Orthorhombic Mn2Al3Ga3 from first principles

This crystal was derived from MnAl3 (I4/mmm) by replacing 50% of the Al by Ga in an ordered pattern, then rearranging the Ga and Al atoms into a pattern of space group Cmm2.

How was it computed?
PBEsol: plane-wave DFT (our DFT code), gave the structure
HSE06: hybrid DFT (our DFT code), at the PBEsol geometry
PET-OMat-S: machine-learned potential, relaxed for itself

Computing times, on virtual CPUs of a shared AMD EPYC server
Method | k-points | One run
PBEsol (our DFT code) | 9×9×8 | 2 min on 1 CPU
r2SCAN (VASP) | 9×9×8 | not given
HISS (our DFT code) | 7×7×7 | 95 s on 8 CPUs
HSE06 (our DFT code) | 7×7×7 | 67 s on 8 CPUs
PET-OMat-S | n/a | under 1 s on 1 CPU
PBEsol+DMFT (w2dynamics) | 8×8×6 | not given
One run is the wall time to compute the 8-atom cell from scratch, at fixed geometry with those k-points, plus any analysis of its bands, orbitals and charges, which differs between methods. DMFT's k-points and times are for primitive cells, which can have fewer atoms, and one run covers its bands and all the iterations of its loop.

The formation energy's elemental references include antiferromagnetic fcc Mn. HSE06 tends to make a metal's bands too wide and its moments too large, so a GGA is often nearer to measurement. Bulk Mn2Al3Ga3 (Cmm2 order) was computed with parallel spins. At its relaxed geometry under PBEsol, the lower of two antiparallel starts ends within 15 meV per magnetic atom, so the true order is left open.

Where are the atoms?
data_Mn2Al3Ga3
_symmetry_space_group_name_H-M 'Cmm2'
_symmetry_Int_Tables_number 35
_cell_length_a 5.305
_cell_length_b 7.899
_cell_length_c 5.237
_cell_angle_alpha 90
_cell_angle_beta 90
_cell_angle_gamma 90
loop_
_atom_site_label
_atom_site_fract_x
_atom_site_fract_y
_atom_site_fract_z
Ga1 0 0.5 0.9993
Al1 0 0 0.5015
Ga2 0.25 0.25 0.2543
Al2 0.25 0.25 0.7532
Mn1 0 0 0.997
Mn2 0 0.5 0.5059

What does the calculation predict?
Property | Method and value
Formation energy (eV/atom) | PBEsol gives −0.129, PET-OMat-S gives −0.131
Spin moment per atom (μB) | PBEsol gives 0.44, HSE06 gives 0.77
Volume per atom (Å³) | PBEsol gives 13.72, PET-OMat-S gives 14.41
Bulk modulus (GPa) | PET-OMat-S gives 105

It has no band gap in PBEsol, and the states at the Fermi level are mainly Mn d. It has none in HISS or HSE06 either. Dynamical mean-field theory (PBEsol+DMFT in w2dynamics; U = 6 eV and J = 0.76 eV on Mn d) describes the paramagnet at 600 K. Such results depend on U and J. The paramagnet is a bad metal, in which d electrons of Mn scatter too strongly to form quasiparticles, so it has no mass enhancement. It has unscreened d moments of up to 1.8 μB.

What is known of its stability?
At 0 K, PET-OMat-S finds no imaginary vibration in a supercell of 64 atoms. In PBEsol another ordering, of space group C222, lies 8 meV/atom lower.